AgInPI (R3m)

AgInPI was derived from NaInPI (R3m; itself made from NaInSe2 by substitution) by replacing Na by Ag.

How was it computed?
PBEsol: plane-wave DFT (GPAW), gave the structure
PET-OMat-S: machine-learned potential, relaxed for itself
r2SCAN: meta-GGA DFT (VASP), at the PBEsol geometry

Computing times, on virtual CPUs of a shared server
Method | k-points | One run
PBEsol (GPAW) | 10×10×10 | 2.8 min on 4 CPUs
r2SCAN (VASP) | 10×10×10 | not given
PET-OMat-S | n/a | under 1 s on 1 CPU
One run is the wall time to compute the 4-atom cell from scratch, at fixed geometry with those k-points, plus any analysis of its bands, orbitals and charges, which differs between methods.

A machine-learned potential finds that this structure, once disturbed, distorts and gains at least 138 meV per atom. The density of states is a broadened average over interpolated bands, and can be 20% or more from the value at the Fermi level itself. The formation energy's elemental references include the I2 molecule and orthorhombic P. The Fermi velocity is from interpolated bands, which at times puts it 10 to 20% too low.

Where are the atoms?
The crystal is trigonal (R3m). Its primitive cell in POSCAR format:
AgInPI
1.0
2.0057 3.4739 0
-2.0057 3.4739 0
0 -2.316 6.8367
Ag P In I
1 1 1 1
Direct
0.4799 0.4799 0.4396
0.7508 0.7508 0.2523
0.0231 0.0231 0.0692
0.2463 0.2463 0.7389

What does the calculation predict?
Method | Formation energy (eV/atom) | Volume per atom (Å³) | Density of states at E_F (states/eV per atom) | Mean Fermi velocity (10⁵ m/s)
PBEsol | −0.138 | 23.82 | 0.31 | 5.2
PET-OMat-S | −0.115 | 25.40 | n/a | n/a
r2SCAN | n/a | n/a | 0.23 | 5.2

It has no band gap in PBEsol.

What is known of its stability?
At 0 K, PET-OMat-S finds a vibration that is very soft or unstable.